Crystal record: Hf2ZrN2O3 (Amm2)

Hf2ZrN2O3 was modelled from Hf2TiN2O3 (Amm2; itself made from Hf3N2O3 by substitution) by replacing Ti by Zr.

How was it computed?
r2SCAN: meta-GGA DFT (VASP), gave the structure
HSE06: hybrid DFT (VASP), at the r2SCAN geometry
PBEsol: plane-wave DFT (GPAW), relaxed for itself

Computing times, on virtual CPUs of a shared Intel Xeon server
Method | k-points | One run
r2SCAN (VASP) | 3×7×7 | not given
r2SCAN (GPAW) | 3×7×7 | 28 min on 8 CPUs
PBEsol (GPAW) | 3×7×7 | 7.4 min on 8 CPUs
TASK (VASP) | 3×7×7 | not given
HSE06 (VASP) | 2×4×4 | not given
One run is the wall time to compute the 16-atom cell from scratch, at fixed geometry with those k-points, plus any analysis of its bands, orbitals and charges, which differs between methods.

Where are the atoms?
{"space_group": "Amm2 (No. 38)", "abc_angstrom": [10.533, 4.026, 10.544], "angles": [90, 90, 90], "sites": [["N", "4c", 0.1707, 0, 0.2987], ["N", "4c", 0.3304, 0, 0.6996], ["O", "2b", 0.5, 0, 0.2501], ["O", "4c", 0.1351, 0, 0.0452], ["O", "2a", 0, 0, 0.7474], ["O", "4c", 0.3676, 0, 0.9579], ["Zr", "4c", 0.1925, 0, 0.8562], ["Hf", "2a", 0, 0, 0.19], ["Hf", "4c", 0.3082, 0, 0.1438], ["Hf", "2b", 0.5, 0, 0.8098]]}

What does the calculation predict?
Method | Band gap (eV) | Formation energy (eV/atom) | Volume per atom (Å³) | Harmonic-mean electron mass (m_e)
r2SCAN | 3.52 | −3.044 | 13.97 | 1.241
HSE06 | 4.33 | n/a | n/a | n/a
PBEsol | 3.01 | −2.751 | 13.94 | n/a

In r2SCAN the gap is indirect; the valence edge is mainly N p; the conduction edge is mainly Zr d and Hf d.

What is known of its stability?
At 0 K, the machine-learned potential MACE-MPA-0+D3(BJ) finds no imaginary vibration in a supercell of 64 atoms.